Crystal record: Ni2BC (Pbcm)

Ni2BC was modelled from NiB (Cmcm) by making a 2 + 2 superlattice of B and C (100) planes.

VASP relaxed the cell in PBEsol, with PBE PAW potentials (B, C, Ni), a 520 eV cutoff, Gaussian smearing of 0.1 eV. A copy was also relaxed with the machine-learned potential MACE-MPA-0.

Computing times, on virtual CPUs of a shared server
Method | k-points | One run
PBEsol (VASP) | 12×6×5 | 3 min on 6 CPUs
MACE-MPA-0 | n/a | under 1 s on 1 CPU
One run is the wall time to compute the 16-atom cell from scratch, at fixed geometry with those k-points, plus any analysis of its bands, orbitals and charges, which differs between methods.

The cell's proportions changed by 33% as it relaxed. A machine-learned potential finds that this structure, once disturbed, distorts and gains at least 48 meV per atom. The density of states is a broadened average over interpolated bands, and can be 20% or more from the value at the Fermi level itself. The properties listed below are for a state with no moment on Ni. The formation energy's elemental references include diamond-cubic C.

Orthorhombic, Pbcm (No. 57), with a = 6.727 Å, b = 7.255 Å, c = 2.600 Å
C 4d (0.123, 0.697, 1/4)
B 4d (0.366, 0.168, 1/4)
Ni 4d (0.149, 0.423, 1/4), 4d (0.600, 0.391, 1/4)

Formation energy (eV/atom): PBEsol gives 0.172, MACE-MPA-0 gives 0.180
Volume per atom (Å³): PBEsol gives 7.93, MACE-MPA-0 gives 8.21
Density of states within 0.4 eV of E_F (states/eV per atom): PBEsol gives 0.46

It has no band gap in PBEsol, and the states at the Fermi level are mainly Ni d.

At 0 K, MACE-MPA-0 finds it unstable, with imaginary vibration at the zone centre (down to 123i cm⁻¹). In PBEsol it is unstable against its elements.